Relaxed structures: PtCu4

In PtCu4, a fraction x of the Pt atoms was replaced by Ni. Every composition used one cell of 10 atoms with 2 of these sites, and the atoms and the lattice relaxed.

PtCu4 (I4/m), relaxed in BEEF-vdW (VASP):
{"group": "I4/m", "cell": {"a": 5.893, "c": 3.777}, "sites": [["Cu", "8h", 0.0968, 0.6972, 0.5], ["Pt", "2a", 0, 0, 0]]}

PtCu4 (I4/m), relaxed in r2SCAN+rVV10 (our DFT code):
{"group": "I4/m", "cell": {"a": 5.74, "c": 3.696}, "sites": [["Cu", "8h", 0.0959, 0.6965, 0.5], ["Pt", "2a", 0, 0, 0]]}

PtCu4 (I4/m), relaxed in HSE06 (our DFT code):
{"group": "I4/m", "cell": {"a": 5.825, "c": 3.744}, "sites": [["Cu", "8h", 0.097, 0.6981, 0.5], ["Pt", "2a", 0, 0, 0]]}

NiPtCu8 (P4/m), relaxed in PBEsol (our DFT code):
{"group": "P4/m", "cell": {"a": 5.669, "c": 3.619}, "sites": [["Cu", "4j", 0.193, 0.6061, 0], ["Cu", "4k", 0.0935, 0.2952, 0.5], ["Ni", "1a", 0, 0, 0], ["Pt", "1d", 0.5, 0.5, 0.5]]}

NiPtCu8 (P4/m), relaxed in BEEF-vdW (VASP):
{"group": "P4/m", "cell": {"a": 5.818, "c": 3.709}, "sites": [["Cu", "4j", 0.1936, 0.6062, 0], ["Cu", "4k", 0.0939, 0.2949, 0.5], ["Ni", "1a", 0, 0, 0], ["Pt", "1d", 0.5, 0.5, 0.5]]}

NiPtCu8 (P4/m), relaxed in r2SCAN+rVV10 (our DFT code):
{"group": "P4/m", "cell": {"a": 5.666, "c": 3.621}, "sites": [["Cu", "4j", 0.1925, 0.6063, 0], ["Cu", "4k", 0.0931, 0.2951, 0.5], ["Ni", "1a", 0, 0, 0], ["Pt", "1d", 0.5, 0.5, 0.5]]}

NiPtCu8 (P4/m), relaxed in HSE06 (our DFT code):
{"group": "P4/m", "cell": {"a": 5.75, "c": 3.678}, "sites": [["Cu", "4j", 0.1946, 0.6062, 0], ["Cu", "4k", 0.0939, 0.2947, 0.5], ["Ni", "1a", 0, 0, 0], ["Pt", "1d", 0.5, 0.5, 0.5]]}

NiCu4 (I4/m), relaxed in BEEF-vdW (VASP):
{"group": "I4/m", "cell": {"a": 5.735, "c": 3.64}, "sites": [["Cu", "8h", 0.1009, 0.7016, 0.5], ["Ni", "2a", 0, 0, 0]]}
